Relaxed structures: AuCuIn2Sn4

Biaxial strain was applied to AuCuIn2Sn4 in the (10-10) plane. Positive strain is tensile. The atoms and the rest of the lattice relaxed, so that the only stress is the imposed one.

AuCuIn2Sn4 (P-3m1), unstable to distortion according to a learned potential, relaxed in PBEsol (VASP):
{"group": "P-3m1", "cell": {"a": 4.418, "c": 11.547}, "sites": [["Au", "1b", 0, 0, 0.5], ["Cu", "1a", 0, 0, 0], ["In", "2c", 0, 0, 0.2412], ["Sn", "2d", "1/3", "2/3", 0.3972], ["Sn", "2d", "1/3", "2/3", 0.9134]]}

AuCuIn2Sn4 (P-3m1), -0.8% biaxial strain in the (10-10) plane, relaxed in r2SCAN (VASP):
{"group": "C2/m", "cell": {"a": 7.759, "b": 4.405, "c": 11.62, "beta": 90.08}, "sites": [["Au", "2c", 0, 0, 0.5], ["Cu", "2a", 0, 0, 0], ["In", "4i", 0.0009, 0, 0.2412], ["Sn", "4i", 0.1678, 0.5, 0.9143], ["Sn", "4i", 0.1689, 0.5, 0.398]]}

AuCuIn2Sn4 (P-3m1), -0.8% biaxial strain in the (10-10) plane, relaxed in PBEsol (VASP):
{"group": "C2/m", "cell": {"a": 7.722, "b": 4.383, "c": 11.456, "beta": 90.06}, "sites": [["Au", "2c", 0, 0, 0.5], ["Cu", "2a", 0, 0, 0], ["In", "4i", 0.0008, 0, 0.7587], ["Sn", "4i", 0.168, 0.5, 0.0872], ["Sn", "4i", 0.169, 0.5, 0.6034]]}

AuCuIn2Sn4 (P-3m1), -1.6% biaxial strain in the (10-10) plane, relaxed in r2SCAN (VASP):
{"group": "C2/m", "cell": {"a": 7.83, "b": 4.369, "c": 11.527, "beta": 90.1}, "sites": [["Au", "2c", 0, 0, 0.5], ["Cu", "2a", 0, 0, 0], ["In", "4i", 0.0014, 0, 0.7587], ["Sn", "4i", 0.1697, 0.5, 0.0863], ["Sn", "4i", 0.1717, 0.5, 0.6026]]}

AuCuIn2Sn4 (P-3m1), -1.6% biaxial strain in the (10-10) plane, relaxed in PBEsol (VASP):
{"group": "C2/m", "cell": {"a": 7.794, "b": 4.347, "c": 11.364, "beta": 90.23}, "sites": [["Au", "2c", 0, 0, 0.5], ["Cu", "2a", 0, 0, 0], ["In", "4i", 0.0016, 0, 0.7587], ["Sn", "4i", 0.1697, 0.5, 0.0878], ["Sn", "4i", 0.1719, 0.5, 0.6039]]}

AuCuIn2Sn4 (P-3m1), -2.4% biaxial strain in the (10-10) plane, relaxed in r2SCAN (VASP):
{"group": "C2/m", "cell": {"a": 7.9, "b": 4.334, "c": 11.433, "beta": 90.36}, "sites": [["Au", "2c", 0, 0, 0.5], ["Cu", "2a", 0, 0, 0], ["In", "4i", 0.002, 0, 0.7586], ["Sn", "4i", 0.1713, 0.5, 0.0869], ["Sn", "4i", 0.1745, 0.5, 0.603]]}

AuCuIn2Sn4 (P-3m1), -2.4% biaxial strain in the (10-10) plane, relaxed in PBEsol (VASP):
{"group": "C2/m", "cell": {"a": 7.87, "b": 4.312, "c": 11.271, "beta": 90.45}, "sites": [["Au", "2c", 0, 0, 0.5], ["Cu", "2a", 0, 0, 0], ["In", "4i", 0.0025, 0, 0.7586], ["Sn", "4i", 0.1712, 0.5, 0.0884], ["Sn", "4i", 0.1748, 0.5, 0.6044]]}

AuCuIn2Sn4 (P-3m1), -2.4% biaxial strain in the (10-10) plane, other dimensions held, relaxed in r2SCAN (VASP):
{"group": "C2/m", "cell": {"a": 7.691, "b": 4.334, "c": 11.433, "beta": 90.0}, "sites": [["Au", "2c", 0, 0, 0.5], ["Cu", "2a", 0, 0, 0], ["In", "4i", 0.0011, 0, 0.2412], ["Sn", "4i", 0.1689, 0.5, 0.9121], ["Sn", "4i", 0.1704, 0.5, 0.3949]]}

AuCuIn2Sn4 (P-3m1), -2.4% biaxial strain in the (10-10) plane, other dimensions held, relaxed in PBEsol (VASP):
{"group": "C2/m", "cell": {"a": 7.652, "b": 4.312, "c": 11.271, "beta": 90.0}, "sites": [["Au", "2c", 0, 0, 0.5], ["Cu", "2a", 0, 0, 0], ["In", "4i", 0.0012, 0, 0.2412], ["Sn", "4i", 0.1689, 0.5, 0.9107], ["Sn", "4i", 0.1704, 0.5, 0.3936]]}
